Crystal record: Ti3NiCu8 (P-3m1)

This crystal was modelled from NiCu2 (P-3m1) by replacing 75% of the Ni by Co in an ordered pattern, then replacing Co by Ti.

Method
r2SCAN: meta-GGA DFT, gave the structure
HSE06: hybrid DFT, relaxed for itself
PBEsol: plane-wave DFT, relaxed for itself

Computing times, on virtual CPUs of a shared AMD EPYC server
Method | k-points | One run
r2SCAN | 7×7×5 | 50 s on 1 CPU
PBEsol | 7×7×5 | 35 s on 1 CPU
r2SCAN (second run) | 7×7×5 | 34 s on 1 CPU
HSEsol | 7×7×5 | 58 s on 8 CPUs
HSE06 | 7×7×5 | 55 s on 8 CPUs
One run is the wall time to compute the 12-atom cell from scratch, at fixed geometry with those k-points, plus any analysis of its bands, orbitals and charges, which differs between methods.

r2SCAN: This metal's phonons change too much with the k-mesh or smearing to give. The properties listed below are for a state with no moment on Ni. HSE06 tends to make a metal's bands too wide and its moments too large, so a GGA is often nearer to measurement. The density of states is a broadened average over interpolated bands, and can be 20% or more from the value at the Fermi level itself.

Structure
The crystal is trigonal (P-3m1). Its primitive cell in POSCAR format:
Ti3NiCu8
1.0
2.6007 0 4.5045
2.6007 0 -4.5045
0 6.463 0
Ti Ni Cu
3 1 8
Direct
0 0 0
0 0.5 0
0.5 0.5 0
0.5 0 0
0.1667 0.3333 0.3558
0.1743 0.8371 0.3347
0.6629 0.3257 0.3347
0.6629 0.8371 0.3347
0.3371 0.1629 0.6653
0.3371 0.6743 0.6653
0.8257 0.1629 0.6653
0.8333 0.6667 0.6442

Properties
Formation energy (eV/atom): r2SCAN gives 0.029, HSE06 gives 0.073, PBEsol gives 0.003
Volume per atom (Å³): r2SCAN gives 12.62, HSE06 gives 13.01, PBEsol gives 12.40
Bulk modulus (GPa): PBEsol gives 152
Density of states within 0.4 eV of E_F (states/eV per atom): r2SCAN gives 0.68, HSE06 gives 0.54, PBEsol gives 0.70
Shear modulus (GPa): PBEsol gives 25
Debye temperature from elasticity (K): PBEsol gives 261

It has no band gap in r2SCAN. It has none in HSEsol or HSE06 either.

Stability
At 0 K, r2SCAN finds it unstable, with imaginary vibration at the zone centre (down to 94i cm⁻¹). In r2SCAN it is unstable against its elements.